Computed properties of Ru2PtNi (P3m1)

Ru2PtNi was derived from Ru2IrNi (P3m1; itself made from Ru by substitution) by replacing Ir by Pt.

We optimised the atoms and lattice with plane-wave PBE in VASP, keeping the symmetry. For comparison we relaxed it with the machine-learned potential PET-OMat-S.

Computing times, on virtual CPUs of a shared server
Method | k-points | One run
PBE (VASP) | 16×16×5 | 2.6 min on 1 CPU
r2SCAN (VASP) | 16×16×5 | 10 min on 1 CPU
PET-OMat-S | n/a | under 1 s on 1 CPU
One run is the wall time to compute the 4-atom cell from scratch, at fixed geometry with those k-points, plus any analysis of its bands, orbitals and charges, which differs between methods.

The properties listed below are for a state with no moment on Ni. The plasma energy is the unscreened one, from the bands' slopes on the Fermi surface, which was sampled on a fine grid of its own, and not on the k-mesh. It is not the plasmon's energy, which is shifted by transitions between bands. Among metals that have been measured, Drude fits to optical data mostly come within 10% of such values for simple and noble metals. They are up to about 40% lower for transition metals and their compounds, and lower still for strongly correlated ones. The mean over directions is a root mean square. Spin-orbit coupling can matter with Pt: in tests on metals with 5d elements, it lowered the plasma energy by 5% typically and 17% at most. The product ρλ of resistivity and mean free path follows from the Fermi surface alone, which was sampled on a fine grid of its own, and not on the k-mesh. It assumes one mean free path λ for all electrons, and gives neither ρ nor λ by itself. The smaller it is, the less resistivity a thin film's or wire's surfaces add. As a guide to real films it is rough: among metals that have been measured, fits to resistivity against thickness match it for some, and are larger for most, at times tenfold. The mean over directions is a harmonic one. Spin-orbit coupling can matter with Pt: in tests on W and Pt, it raised ρλ by 10 to 25%.

Property | PBE | PET-OMat-S
Formation energy (eV/atom) | 0.028 | 0.032
Volume per atom (Å³) | 13.68 | 13.64
Drude plasma energy (mean over directions), in eV | 6.11 | n/a
Resistivity times mean free path, ρλ (mean over directions), in 10⁻¹⁶ Ω m² | 5.97 | n/a

It has no band gap in PBE, and the states at the Fermi level are mainly Ru d and Ni d.

At 0 K, PET-OMat-S finds no imaginary vibration in a supercell of 64 atoms. In PBE it is unstable against its elements.

{"space_group": "P3m1 (No. 156)", "abc_angstrom": [2.724, 2.724, 8.517], "angles": [90, 90, 120], "sites": [["Ni", "1b", 0.3333, 0.6667, 0.3647], ["Ru", "1a", 0, 0, 0.1287], ["Ru", "1b", 0.3333, 0.6667, 0.8884], ["Pt", "1a", 0, 0, 0.6182]]}